Sc5InAlN7 (R3m)

The starting structure is that of ScN (Fm-3m), with 1/7 of the Sc replaced by Al and 1/7 of the Sc replaced by In in one ordered arrangement.

How was it computed?
We optimised the atoms and lattice with plane-wave r2SCAN in our DFT code, keeping the symmetry. We then ran the hybrid HSE06 (our DFT code) on the result.

Computing times, on virtual CPUs of a shared AMD EPYC server
Method | k-points | One run
r2SCAN (our DFT code) | 10×10×10 | 3 min on 2 CPUs
r2SCAN+D3(BJ) (our DFT code) | 10×10×10 | 3 min on 1 CPU
HISS (our DFT code) | 5×5×5 | 97 s on 2 CPUs
HSE06 (our DFT code) | 5×5×5 | 92 s on 2 CPUs
One run is the wall time to compute the 14-atom cell from scratch, at fixed geometry with those k-points, plus any analysis of its bands, orbitals and charges, which differs between methods. Semilocal runs correct the energies, forces and stresses of HSE06 (our DFT code) for a coarse k-mesh, and a single run's time leaves them out.

For the thermal conductivity, force constants were fitted to randomly displaced supercells, with k-meshes of their own, for the phonons' Boltzmann equation with three-phonon, four-phonon and isotope scattering. The crystal is perfect, ordered and at its 0 K volume, and conduction and scattering by electrons are left out. With r2SCAN or PBEsol, half of about 90 measured crystals came within a fifth and nine in ten within a factor of 2, not counting the softest and most anharmonic, for which no value is given. Heat that tunnels between modes is added, by Wigner's formula. A random alloy can conduct several times less than an ordered one, and tens of times less if its masses differ widely. A learned potential lacks long-range dipole forces, and is typically 10 to 25% from DFT. The HSE06 k-mesh is coarse, which can put its gap about 0.05 eV off.

Where are the atoms?
The crystal is trigonal (R3m). Its primitive cell in extended XYZ format, in Å:
14
Lattice="-3.1637 0 0 1.5818 -2.7398 0 1.5818 0.9133 17.9532" pbc="T T T"
N 1.582 -0.913 16.518
N 0 -1.827 14.272
N 0 0 11.671
N 1.582 -0.913 9.103
N 0 -1.827 6.337
N 0 0 3.769
N -1.582 -0.913 1.166
Al 0 0 15.395
Sc 0 -1.827 17.814
Sc 1.582 -0.913 12.976
Sc 0 -1.827 10.364
Sc -1.582 -0.913 5.076
Sc 0 -1.827 2.467
In 0 0 7.72

What is known of its stability?
At 0 K, r2SCAN finds no imaginary vibration at the zone centre.

What does the calculation predict?
Property | Method and value
Band gap (eV) | r2SCAN gives 0.93, HSE06 gives 1.59
Formation energy (eV/atom) | r2SCAN gives −1.706
Volume per atom (Å³) | r2SCAN gives 11.12
Mean lattice thermal conductivity at 300 K (W/(m K)) | r2SCAN gives 10.8

In r2SCAN the gap is indirect; the valence edge is mainly N p; the conduction edge is mainly Sc d. The hybrid HISS in our DFT code disagrees on the band gap, giving 2.17 eV. Local-orbital LDA in the program CP2K disagrees on the band gap, giving 0.43 eV.